Relaxed structures: CuAl

The outermost plane of Al on both faces of a (110) film of CuAl was replaced by Sn, Au or Bi. The film has 10 atoms in its cell. They relaxed, at the in-plane lattice that an earlier step gave it.

A (110) film of CuAl, about 10 Å thick, relaxed in PBE (GPAW):
10
Lattice="3.4368 0 0 0 3.9735 0 0 0 21.2201" pbc="T T F"
Al 1.718 0 6.521
Cu 0 1.987 6.707
Cu 0 0 8.628
Al 1.718 1.987 8.606
Al 1.718 0 10.61
Cu 0 1.987 10.61
Cu 0 0 12.592
Al 1.718 1.987 12.614
Cu 0 1.987 14.513
Al 1.718 0 14.699

A (110) film of CuAl, about 10 Å thick, with Sn for the outermost Al, relaxed in PBE (GPAW):
10
Lattice="3.4368 0 0 0 3.9735 0 0 0 21.1801" pbc="T T F"
Sn 1.718 0 6.038
Cu 0 1.987 6.812
Cu 0 0 8.612
Al 1.718 1.987 8.616
Al 1.718 0 10.59
Cu 0 1.987 10.59
Cu 0 0 12.568
Al 1.718 1.987 12.564
Cu 0 1.987 14.368
Sn 1.718 0 15.142

A (110) film of CuAl, about 10 Å thick, with Au for the outermost Al, relaxed in PBE (GPAW):
10
Lattice="3.4368 0 0 0 3.9735 0 0 0 21.1801" pbc="T T F"
Au 1.718 0 6.646
Cu 0 1.987 6.577
Al 1.718 1.987 8.497
Cu 0 0 8.758
Al 1.718 0 10.59
Cu 0 1.987 10.59
Cu 0 0 12.422
Al 1.718 1.987 12.683
Au 1.718 0 14.534
Cu 0 1.987 14.603

A (110) film of CuAl, about 10 Å thick, with Bi for the outermost Al, relaxed in PBE (GPAW):
10
Lattice="3.4368 0 0 0 3.9735 0 0 0 21.1801" pbc="T T F"
Bi 1.718 0 5.936
Cu 0 1.987 6.867
Cu 0 0 8.612
Al 1.718 1.987 8.641
Al 1.718 0 10.59
Cu 0 1.987 10.59
Al 1.718 1.987 12.539
Cu 0 0 12.568
Cu 0 1.987 14.313
Bi 1.718 0 15.244
